Relaxed structures: LiNbSe3

Hydrostatic pressure was applied to LiNbSe3. The atoms and the lattice relaxed at each pressure.

LiNbSe3 (R-3c), unstable to distortion according to a learned potential, relaxed in r2SCAN (VASP):
{"group": "R-3c", "cell": {"a": 6.768, "c": 17.092}, "sites": [["Li", "6a", 0, 0, 0.25], ["Nb", "6b", 0, 0, 0], ["Se", "18e", 0, 0.373, 0.25]]}

LiNbSe3 (R-3c), unstable to distortion according to a learned potential, relaxed in vdW-DF-cx (SIESTA):
{"group": "R-3c", "cell": {"a": 6.8, "c": 16.747}, "sites": [["Li", "6a", 0, 0, 0.25], ["Nb", "6b", 0, 0, 0], ["Se", "18e", 0, 0.3736, 0.25]]}

LiNbSe3 (R-3c), at 1 GPa, relaxed in r2SCAN (VASP):
{"group": "R-3c", "cell": {"a": 6.744, "c": 16.962}, "sites": [["Li", "6a", 0, 0, 0.25], ["Nb", "6b", 0, 0, 0], ["Se", "18e", 0, 0.3714, 0.75]]}

LiNbSe3 (R-3c), at 1 GPa, relaxed in PBEsol (VASP):
{"group": "R-3c", "cell": {"a": 6.726, "c": 16.579}, "sites": [["Li", "6a", 0, 0, 0.25], ["Nb", "6b", 0, 0, 0], ["Se", "18e", 0, 0.3721, 0.25]]}

LiNbSe3 (R-3c), at 1 GPa, relaxed in vdW-DF-cx (SIESTA):
{"group": "R-3c", "cell": {"a": 6.774, "c": 16.618}, "sites": [["Li", "6a", 0, 0, 0.25], ["Nb", "6b", 0, 0, 0], ["Se", "18e", 0, 0.3718, 0.75]]}

LiNbSe3 (R-3c), at 2 GPa, relaxed in r2SCAN (VASP):
{"group": "R-3c", "cell": {"a": 6.72, "c": 16.842}, "sites": [["Li", "6a", 0, 0, 0.25], ["Nb", "6b", 0, 0, 0], ["Se", "18e", 0, 0.3699, 0.75]]}

LiNbSe3 (R-3c), at 2 GPa, relaxed in PBEsol (VASP):
{"group": "R-3c", "cell": {"a": 6.704, "c": 16.45}, "sites": [["Li", "6a", 0, 0, 0.25], ["Nb", "6b", 0, 0, 0], ["Se", "18e", 0, 0.3704, 0.75]]}

LiNbSe3 (R-3c), at 2 GPa, relaxed in vdW-DF-cx (SIESTA):
{"group": "R-3c", "cell": {"a": 6.753, "c": 16.49}, "sites": [["Li", "6a", 0, 0, 0.25], ["Nb", "6b", 0, 0, 0], ["Se", "18e", 0, 0.3703, 0.75]]}

LiNbSe3 (R-3c), at 4 GPa, relaxed in r2SCAN (VASP):
{"group": "R-3c", "cell": {"a": 6.68, "c": 16.608}, "sites": [["Li", "6a", 0, 0, 0.25], ["Nb", "6b", 0, 0, 0], ["Se", "18e", 0, 0.3673, 0.75]]}

LiNbSe3 (R-3c), at 4 GPa, relaxed in PBEsol (VASP):
{"group": "R-3c", "cell": {"a": 6.666, "c": 16.209}, "sites": [["Li", "6a", 0, 0, 0.25], ["Nb", "6b", 0, 0, 0], ["Se", "18e", 0, 0.3676, 0.75]]}

LiNbSe3 (R-3c), at 4 GPa, relaxed in vdW-DF-cx (SIESTA):
{"group": "R-3c", "cell": {"a": 6.712, "c": 16.257}, "sites": [["Li", "6a", 0, 0, 0.25], ["Nb", "6b", 0, 0, 0], ["Se", "18e", 0, 0.3674, 0.75]]}
